Magnetic moments of Pb2CoGe2O7 (P-421m)

The starting structure is that of Ca2BeSi2O7 (P-421m), with Be replaced by Co, Ca replaced by Pb, and Si replaced by Ge.

VASP relaxed the atoms and the lattice in PBE+U, with PBE PAW potentials (O, Co, Ge_d, Pb_d), a 520 eV cutoff, Gaussian smearing of 0.05 eV, U = 3.32 eV on Co d and 3×3×4 k-points along the computed cell's own vectors. r2SCAN was run once at that geometry, with no U, from the same starting spins. The spins are collinear and spin–orbit coupling is left out, so no moment has an orbital part. An atom's moment is the part within a sphere round it, so the atoms' moments needn't add up to the cell's. In a test, such moments on V to Ni lay typically 0.2 to 0.4 μB from measured ordered moments. In a test, a search of spin orders like the one below ended with antiparallel spins for three in four known antiferromagnets, and with parallel ones for seven in eight ferromagnets.

Computing times, on virtual CPUs of a shared Intel Xeon server
Method | k-points | Work | Runs | Total CPU time
PBE+U (VASP) | 3×3×4 | 1 cell of 24 atoms, relaxed | 4 | 3.1 h
r2SCAN (VASP) | 3×3×4 | 1 cell of 24 atoms, fixed geometry | 1 | 82 min
A total includes any relaxation, mostly from another method's geometry, and further runs for band edges, spin states, other properties or references, whose cells and meshes can differ.

The PBE+U formation energy is against the pure elements, each relaxed by the same method but with no U on Co. It includes the fitted corrections of Wang et al. (2021) that the Materials Project uses: −0.687 eV for each O and −1.638 eV for each Co. In a test on known compounds, such values lay typically 0.05 eV per atom from measured enthalpies, and over 0.18 in one case of ten. It doesn't show whether the crystal is stable against other compounds.

The crystal is tetragonal (P-421m). Its 24-atom cell in JSON:
{"lattice_angstrom": [[8.333, 0.0, 0.0], [0.0, 8.333, 0.0], [0.0, 0.0, 5.4854]], "species": ["O", "O", "O", "O", "O", "O", "O", "O", "O", "O", "O", "O", "O", "O", "Co", "Co", "Ge", "Ge", "Ge", "Ge", "Pb", "Pb", "Pb", "Pb"], "fractional": [[0.1766, 0.0886, 0.7994], [0.8234, 0.9114, 0.7994], [0.9114, 0.1766, 0.2006], [0.0886, 0.8234, 0.2006], [0.6766, 0.4114, 0.2006], [0.5886, 0.6766, 0.7994], [0.4114, 0.3234, 0.7994], [0.3234, 0.5886, 0.2006], [0.5, 0.0, 0.8511], [0.0, 0.5, 0.1489], [0.3487, 0.1513, 0.2766], [0.8487, 0.3487, 0.7234], [0.1513, 0.6513, 0.7234], [0.6513, 0.8487, 0.2766], [0.0, 0.0, 0.0], [0.5, 0.5, 0.0], [0.6447, 0.8553, 0.9583], [0.1447, 0.6447, 0.0417], [0.8553, 0.3553, 0.0417], [0.3553, 0.1447, 0.9583], [0.824, 0.676, 0.51], [0.324, 0.824, 0.49], [0.676, 0.176, 0.49], [0.176, 0.324, 0.51]]}

Spin moments in μB, in the same order of atoms:
PBE+U: 0.04 0.04 0.04 0.04 −0.04 −0.04 −0.04 −0.04 0.00 0.00 0.00 0.00 0.00 0.00 2.70 −2.70 0.00 0.00 0.00 0.00 0.00 0.00 0.00 0.00
r2SCAN: 0.05 0.05 0.05 0.05 −0.05 −0.05 −0.05 −0.05 0.00 0.00 0.00 0.00 0.00 0.00 2.65 −2.65 0.00 0.00 0.00 0.00 0.00 0.00 0.00 0.00

Net spin moment of the 24-atom cell: PBE+U gives 0.00 μB, r2SCAN gives 0.00 μB
Formation energy: PBE+U gives −1.822 eV/atom
Volume: PBE+U gives 15.87 Å³ per atom

In PBE+U the state given has antiparallel spins that cancel, and a gap at the computed k-points. Its spins started with sizes of 4 μB on Co. The crystal was first relaxed from a start with parallel spins, and one other pattern of signs was then tried at that geometry. That lay 4 meV per atom of Co below the first state, so it was relaxed in its turn and is the one given. The first had parallel spins, with a net moment of 6.00 μB for this cell. So small a difference leaves the true order open. The relaxation kept the symmetry of the atoms and their starting spins. Any distortions of under 0.02 Å were then averaged out.